Orthorhombic MnAu2Ga from first principles

The starting structure is a calculated one from the Alexandria database (agm001215366).

PBEsol: plane-wave DFT (our DFT code), gave the structure
HSE06: hybrid DFT (our DFT code), at the PBEsol geometry
MACE-MPA-0: machine-learned potential, relaxed for itself
r2SCAN: meta-GGA DFT (VASP), relaxed for itself

Computing times, on virtual CPUs of a shared AMD EPYC server
Method | k-points | One run
PBEsol (our DFT code) | 10×8×4 | 86 s on 1 CPU
TM (VASP) | 10×8×4 | not given
r2SCAN (VASP) | 10×8×4 | not given
HSE06 (our DFT code) | 8×7×3 | 48 s on 8 CPUs
HISS (our DFT code) | 8×7×3 | 45 s on 8 CPUs
MACE-MPA-0 | n/a | under 1 s on 1 CPU
PBEsol+DMFT (w2dynamics) | 12×10×10 | not given
One run is the wall time to compute the 8-atom cell from scratch, at fixed geometry with those k-points, plus any analysis of its bands, orbitals and charges, which differs between methods. DMFT's k-points and times are for primitive cells, which can have fewer atoms, and one run covers its bands and all the iterations of its loop.

The relaxed crystal lies within 0.1 Å of the higher symmetry P4/mmm. In a test of crystals so near a higher symmetry, about one in twenty had stopped over 1 meV per atom short of its minimum. The formation energy's elemental references include antiferromagnetic fcc Mn. HSE06 tends to make a metal's bands too wide and its moments too large, so a GGA is often nearer to measurement. The density of states is a broadened average over interpolated bands, and can be 20% or more from the value at the Fermi level itself. Bulk MnAu2Ga was computed with one antiparallel order, which can lower its symmetry. At its relaxed geometry under PBEsol, the parallel order ends about 90 meV per magnetic atom higher, and no other order was tried.

{"space_group": "Pmmm (No. 47)", "abc_angstrom": [3.54, 4.202, 4.26], "angles": [90, 90, 90], "sites": [["Mn", "1a", 0, 0, 0], ["Ga", "1g", 0, 0.5, 0.5], ["Au", "1f", 0.5, 0.5, 0], ["Au", "1d", 0.5, 0, 0.5]]}

Method | Formation energy (eV/atom) | Volume per atom (Å³) | Bulk modulus (GPa) | Density of states within 0.4 eV of E_F (states/eV per atom)
PBEsol | −0.073 | 15.84 | n/a | 0.50
HSE06 | n/a | n/a | n/a | 0.28
MACE-MPA-0 | −0.093 | 16.94 | 97 | n/a
r2SCAN | −0.223 | 16.53 | n/a | 0.37

It has no band gap in PBEsol. It has none in HSE06 or HISS either. Dynamical mean-field theory (PBEsol+DMFT in w2dynamics; U = 6 eV and J = 0.76 eV on Mn d) describes the paramagnet at 600 K. Such results depend on U and J. The paramagnet is a metal whose carriers scatter strongly off the large moments of Mn, so no mass enhancement is given. It has unscreened d moments of up to 3.7 μB.

At 0 K, PBEsol finds almost no stiffness against one strain.